Magnetic moments of CuFeMo2O8 (C2/c)

The starting structure is that of LiCrW2O8 (C2/c), with Cr replaced by Fe, W replaced by Mo, and Li replaced by Cu.

Method
VASP relaxed the atoms and the lattice in PBE+U, with PBE PAW potentials (O, Fe_pv, Cu, Mo_pv), a 520 eV cutoff, Gaussian smearing of 0.05 eV, U = 5.3 eV on Fe d, U = 4.38 eV on Mo d and 3×3×5 k-points along the computed cell's own vectors. r2SCAN was run once at that geometry, with no U, from the same starting spins. The spins are collinear and spin–orbit coupling is left out, so no moment has an orbital part. An atom's moment is the part within a sphere round it, so the atoms' moments needn't add up to the cell's. In a test, such moments on V to Ni lay typically 0.2 to 0.4 μB from measured ordered moments. In a test, a search of spin orders like the one below ended with antiparallel spins for three in four known antiferromagnets, and with parallel ones for seven in eight ferromagnets.

Computing times, on virtual CPUs of a shared Intel Xeon server
Method | k-points | Work | Runs | Total CPU time
PBE+U (VASP) | 3×3×5 | 1 cell of 24 atoms, relaxed | 6 | 2.4 h
r2SCAN (VASP) | 3×3×5 | 1 cell of 24 atoms, fixed geometry | 1 | 95 min
A total includes any relaxation, mostly from another method's geometry, and further runs for band edges, spin states, other properties or references, whose cells and meshes can differ.

The PBE+U formation energy is against the pure elements, each relaxed by the same method but with no U on Fe or Mo. It includes the fitted corrections of Wang et al. (2021) that the Materials Project uses: −0.687 eV for each O, −2.256 eV for each Fe and −3.202 eV for each Mo. In a test on known compounds, such values lay typically 0.05 eV per atom from measured enthalpies, and over 0.18 in one case of ten. It doesn't show whether the crystal is stable against other compounds.

Structure
The crystal is monoclinic (C2/c). Its 24-atom cell in extended XYZ format, in Å:
24
Lattice="4.6725 -5.7658 0.0125 4.6725 5.7658 0.0125 -0.0668 0 4.9719" pbc="T T T"
O 3.359 -0.691 2.125
O 5.952 -0.691 0.386
O 5.919 0.691 2.872
O 3.326 0.691 4.611
O 3.481 -2.091 4.54
O 5.763 -2.091 2.943
O 5.797 2.091 0.457
O 3.515 2.091 2.054
O 7.98 -0.591 2.217
O 1.332 -0.591 0.294
O 1.298 0.591 2.78
O 7.946 0.591 4.703
O 3.478 3.559 4.451
O 5.767 3.559 3.032
O 5.8 -3.559 0.546
O 3.511 -3.559 1.965
Fe 4.656 -1.909 1.255
Fe 4.622 1.909 3.741
Cu 4.622 -3.899 3.741
Cu 4.656 3.899 1.255
Mo 2.262 -1.028 3.724
Mo 6.983 -1.028 3.758
Mo 7.016 1.028 1.273
Mo 2.295 1.028 1.238

Spin moments in μB, in the same order of atoms:
PBE+U: 0.08 0.08 −0.08 −0.08 0.05 0.05 −0.05 −0.05 0.00 0.00 0.00 0.00 −0.03 −0.03 0.03 0.03 4.29 −4.29 0.01 −0.01 0.01 0.01 −0.01 −0.01
r2SCAN: 0.11 0.11 −0.11 −0.11 0.07 0.07 −0.07 −0.07 0.00 0.00 0.00 0.00 −0.04 −0.04 0.04 0.04 4.07 −4.07 0.01 −0.01 0.01 0.01 −0.01 −0.01

Results
Net spin moment of the 24-atom cell: PBE+U gives 0.00 μB, r2SCAN gives 0.00 μB
Formation energy: PBE+U gives −1.768 eV/atom
Volume: PBE+U gives 11.16 Å³ per atom

In PBE+U the state given has antiparallel spins that cancel, and a gap at the computed k-points. Its spins started with sizes of 5 μB on Fe. The crystal was first relaxed from a start with parallel spins, and one other pattern of signs was then tried at that geometry. That lay 4 meV per atom of Fe below the first state, so it was relaxed in its turn and is the one given. The first had parallel spins, with a net moment of 10.00 μB for this cell. So small a difference leaves the true order open. The relaxation kept the symmetry of the atoms and their starting spins. Any distortions of under 0.02 Å were then averaged out.